Relaxed structures: TaWSe4

Biaxial strain was applied to TaWSe4 in the (100) plane. Positive strain is tensile. Indices refer to the conventional cell of the ordered crystal (C2/m). On the hexagonal axes of the simpler crystal in which Ta and W aren't told apart, (100) is of the type {0001}. The atoms and the rest of the lattice relaxed, so that the only stress is the imposed one.

TaWSe4 (C2/m), -1.5% biaxial strain in the (100) plane, relaxed in PBE+D3(BJ) (VASP):
{"group": "C2/m", "cell": {"a": 26.041, "b": 3.304, "c": 5.724, "beta": 102.63}, "sites": [["Se", "4i", 0.057, 0.5, 0.2229], ["Se", "4i", 0.0593, 0, 0.7302], ["Se", "4i", 0.1909, 0, 0.8613], ["Se", "4i", 0.1931, 0.5, 0.3582], ["Ta", "4i", 0.1251, 0, 0.4524], ["W", "4i", 0.1251, 0.5, 0.9657]]}

TaWSe4 (C2/m), -1.5% biaxial strain in the (100) plane, relaxed in optB88-vdW (CP2K):
{"group": "C2/m", "cell": {"a": 27.051, "b": 3.365, "c": 5.83, "beta": 102.38}, "sites": [["Se", "4i", 0.0598, 0.5, 0.2258], ["Se", "4i", 0.062, 0, 0.7322], ["Se", "4i", 0.1882, 0, 0.8579], ["Se", "4i", 0.1904, 0.5, 0.3556], ["Ta", "4i", 0.1251, 0, 0.4514], ["W", "4i", 0.1251, 0.5, 0.966]]}

TaWSe4 (C2/m), +1.5% biaxial strain in the (100) plane, relaxed in PBE+D3(BJ) (VASP):
{"group": "C2/m", "cell": {"a": 25.836, "b": 3.405, "c": 5.899, "beta": 103.13}, "sites": [["Se", "4i", 0.0583, 0.5, 0.2223], ["Se", "4i", 0.0598, 0, 0.7308], ["Se", "4i", 0.1904, 0, 0.861], ["Se", "4i", 0.1918, 0.5, 0.355], ["Ta", "4i", 0.1251, 0, 0.454], ["W", "4i", 0.1251, 0.5, 0.962]]}

TaWSe4 (C2/m), +1.5% biaxial strain in the (100) plane, relaxed in optB88-vdW (CP2K):
{"group": "C2/m", "cell": {"a": 26.797, "b": 3.467, "c": 6.008, "beta": 102.92}, "sites": [["Se", "4i", 0.0608, 0.5, 0.2245], ["Se", "4i", 0.0623, 0, 0.7319], ["Se", "4i", 0.1879, 0, 0.8576], ["Se", "4i", 0.1893, 0.5, 0.3526], ["Ta", "4i", 0.1251, 0, 0.4527], ["W", "4i", 0.125, 0.5, 0.962]]}

TaWSe4 (C2/m), +3% biaxial strain in the (100) plane, relaxed in PBE+D3(BJ) (VASP):
{"group": "C2/m", "cell": {"a": 25.745, "b": 3.455, "c": 5.986, "beta": 103.36}, "sites": [["Se", "4i", 0.0588, 0.5, 0.2225], ["Se", "4i", 0.0602, 0, 0.7315], ["Se", "4i", 0.19, 0, 0.861], ["Se", "4i", 0.1913, 0.5, 0.354], ["Ta", "4i", 0.1251, 0, 0.4543], ["W", "4i", 0.125, 0.5, 0.9617]]}

TaWSe4 (C2/m), +3% biaxial strain in the (100) plane, relaxed in optB88-vdW (CP2K):
{"group": "C2/m", "cell": {"a": 26.672, "b": 3.518, "c": 6.097, "beta": 103.17}, "sites": [["Se", "4i", 0.0611, 0.5, 0.2248], ["Se", "4i", 0.0625, 0, 0.7328], ["Se", "4i", 0.1876, 0, 0.8579], ["Se", "4i", 0.1889, 0.5, 0.352], ["Ta", "4i", 0.1251, 0, 0.4535], ["W", "4i", 0.125, 0.5, 0.9617]]}

TaWSe4 (C2/m), +3% biaxial strain in the (100) plane, other dimensions held, relaxed in PBE+D3(BJ) (VASP):
{"group": "C2/m", "cell": {"a": 25.971, "b": 3.455, "c": 5.986, "beta": 103.25}, "sites": [["Se", "4i", 0.0593, 0.5, 0.223], ["Se", "4i", 0.0607, 0, 0.7321], ["Se", "4i", 0.1894, 0, 0.8605], ["Se", "4i", 0.1908, 0.5, 0.3537], ["Ta", "4i", 0.1251, 0, 0.4541], ["W", "4i", 0.1251, 0.5, 0.962]]}

TaWSe4 (C2/m), +3% biaxial strain in the (100) plane, other dimensions held, relaxed in optB88-vdW (CP2K):
{"group": "C2/m", "cell": {"a": 26.949, "b": 3.518, "c": 6.097, "beta": 103.01}, "sites": [["Se", "4i", 0.0618, 0.5, 0.2255], ["Se", "4i", 0.0631, 0, 0.7335], ["Se", "4i", 0.187, 0, 0.8572], ["Se", "4i", 0.1883, 0.5, 0.3513], ["Ta", "4i", 0.1251, 0, 0.4535], ["W", "4i", 0.125, 0.5, 0.9617]]}
